Relaxed structures: LaAuGaAl2

Films of LaAuGaAl2 with (100) faces were cut to different thicknesses. Each has the bulk's composition, and bare surfaces. Indices refer to the conventional cell of the ordered crystal (Imm2). On the tetragonal axes of the simpler crystal in which Al and Au aren't told apart, (100) is of the type {100}. The in-plane lattice was held at the bulk's, and all atoms relaxed.

LaAuGaAl2 (Imm2), relaxed in PBEsol:
{"group": "Imm2", "cell": {"a": 4.325, "b": 4.365, "c": 10.747}, "sites": [["Al", "2a", 0, 0, 0.4052], ["Al", "2b", 0, 0.5, 0.2582], ["Au", "2a", 0, 0, 0.635], ["Ga", "2b", 0, 0.5, 0.7636], ["La", "2a", 0, 0, 0.0007]]}

LaAuGaAl2 (Imm2), relaxed in r2SCAN+SOC:
{"group": "Imm2", "cell": {"a": 4.35, "b": 4.397, "c": 10.789}, "sites": [["Al", "2a", 0, 0, 0.4052], ["Al", "2b", 0, 0.5, 0.2578], ["Au", "2a", 0, 0, 0.6357], ["Ga", "2b", 0, 0.5, 0.7636], ["La", "2a", 0, 0, 0.0005]]}

The (100) surface of LaAuGaAl2 (Imm2), 4.3 Å film, relaxed in r2SCAN:
10
Lattice="4.3977 0 0 0 10.8255 0 0 0 15.1625" pbc="T T F"
Al 2.199 1.122 6.396
Al 0 2.675 6.351
Ga 0 7.894 6.524
Au 2.199 9.362 6.571
La 2.199 5.331 6.737
La 0 10.744 8.426
Ga 2.199 2.482 8.639
Au 0 3.949 8.592
Al 0 6.535 8.766
Al 2.199 8.088 8.811

The (100) surface of LaAuGaAl2 (Imm2), 4.3 Å film, relaxed in PBEsol:
10
Lattice="4.3645 0 0 0 10.7467 0 0 0 15.1625" pbc="T T F"
Al 0 2.686 6.326
Al 2.182 1.104 6.376
Ga 0 7.824 6.538
Au 2.182 9.273 6.575
La 2.182 5.306 6.777
La 0 10.679 8.386
Ga 2.182 2.451 8.624
Au 0 3.9 8.587
Al 0 6.477 8.787
Al 2.182 8.059 8.837

The (100) surface of LaAuGaAl2 (Imm2), 4.3 Å film, relaxed in r2SCAN+SOC:
10
Lattice="4.3973 0 0 0 10.789 0 0 0 15.1625" pbc="T T F"
Al 0 2.661 6.332
Al 2.199 1.103 6.389
Ga 0 7.882 6.536
Au 2.199 9.323 6.602
La 2.199 5.327 6.728
La 0 10.722 8.434
Ga 2.199 2.487 8.626
Au 0 3.928 8.56
Al 0 6.498 8.773
Al 2.199 8.056 8.831

The (100) surface of LaAuGaAl2 (Imm2), 6.5 Å film, relaxed in r2SCAN:
15
Lattice="4.3977 0 0 0 10.8255 0 0 0 17.3249" pbc="T T F"
Al 0 2.718 6.317
Al 2.199 1.224 6.369
La 2.199 5.205 6.518
Ga 0 7.978 6.64
Au 2.199 9.484 6.707
La 0 0.088 8.662
Ga 2.199 2.488 8.662
Au 0 3.843 8.662
Al 0 6.306 8.662
Al 2.199 7.8 8.662
Au 2.199 9.484 10.617
Ga 0 7.978 10.685
La 2.199 5.205 10.807
Al 2.199 1.224 10.956
Al 0 2.718 11.008

The (100) surface of LaAuGaAl2 (Imm2), 6.5 Å film, relaxed in PBEsol:
15
Lattice="4.3645 0 0 0 10.7467 0 0 0 17.3249" pbc="T T F"
Al 0 2.714 6.32
Al 2.182 1.201 6.377
La 2.182 5.18 6.554
Ga 0 7.923 6.625
Au 2.182 9.403 6.709
La 0 0.08 8.662
Ga 2.182 2.465 8.662
Au 0 3.808 8.662
Al 0 6.26 8.662
Al 2.182 7.749 8.662
Au 2.182 9.403 10.616
Ga 0 7.923 10.7
La 2.182 5.18 10.771
Al 2.182 1.201 10.948
Al 0 2.714 11.004

The (100) surface of LaAuGaAl2 (Imm2), 6.5 Å film, relaxed in r2SCAN+SOC:
15
Lattice="4.3973 0 0 0 10.789 0 0 0 17.3249" pbc="T T F"
Al 0 2.708 6.325
Al 2.199 1.205 6.37
La 2.199 5.198 6.524
Ga 0 7.962 6.626
Au 2.199 9.438 6.701
La 0 0.079 8.662
Ga 2.199 2.482 8.662
Au 0 3.832 8.662
Al 0 6.292 8.662
Al 2.199 7.79 8.662
Au 2.199 9.438 10.624
Ga 0 7.962 10.698
La 2.199 5.198 10.801
Al 2.199 1.205 10.955
Al 0 2.708 11

The (100) surface of LaAuGaAl2 (Imm2), 8.6 Å film, relaxed in r2SCAN:
20
Lattice="4.3977 0 0 0 10.8255 0 0 0 19.4874" pbc="T T F"
Al 2.199 1.212 6.316
Al 0 2.73 6.415
Ga 0 7.898 6.452
La 2.199 5.322 6.568
Au 2.199 9.438 6.557
La 0 10.803 8.538
Ga 2.199 2.498 8.638
Al 2.199 7.94 8.617
Au 0 3.926 8.728
Al 0 6.418 8.679
Al 2.199 1.005 10.809
Ga 0 7.911 10.85
Au 2.199 9.338 10.759
Al 0 2.527 10.871
La 2.199 5.39 10.95
Au 0 4.026 12.93
La 0 10.734 12.92
Ga 2.199 2.485 13.036
Al 2.199 8.142 13.072
Al 0 6.624 13.171

The (100) surface of LaAuGaAl2 (Imm2), 8.6 Å film, relaxed in PBEsol:
20
Lattice="4.3645 0 0 0 10.7467 0 0 0 19.4874" pbc="T T F"
Al 2.182 1.187 6.329
Al 0 2.731 6.409
Ga 0 7.837 6.455
La 2.182 5.29 6.606
Au 2.182 9.357 6.567
La 0 10.734 8.545
Ga 2.182 2.48 8.636
Al 2.182 7.886 8.633
Au 0 3.892 8.722
Al 0 6.366 8.689
Al 2.182 0.993 10.799
Au 2.182 9.266 10.765
Al 0 2.512 10.855
La 2.182 5.36 10.943
Ga 0 7.853 10.852
Au 0 3.983 12.92
La 0 10.663 12.881
Ga 2.182 2.464 13.032
Al 2.182 8.104 13.079
Al 0 6.56 13.158

The (100) surface of LaAuGaAl2 (Imm2), 8.6 Å film, relaxed in r2SCAN+SOC:
20
Lattice="4.3973 0 0 0 10.789 0 0 0 19.4874" pbc="T T F"
Al 2.199 1.187 6.316
Al 0 2.707 6.409
Ga 0 7.888 6.451
La 2.199 5.321 6.57
Au 2.199 9.387 6.571
La 0 10.77 8.542
Ga 2.199 2.496 8.635
Al 2.199 7.923 8.638
Au 0 3.911 8.706
Al 0 6.397 8.68
Al 2.199 1.003 10.807
Al 0 2.528 10.85
Au 2.199 9.306 10.781
La 2.199 5.375 10.945
Ga 0 7.89 10.852
Au 0 3.992 12.916
La 0 10.716 12.917
Ga 2.199 2.493 13.037
Al 2.199 8.102 13.079
Al 0 6.581 13.172
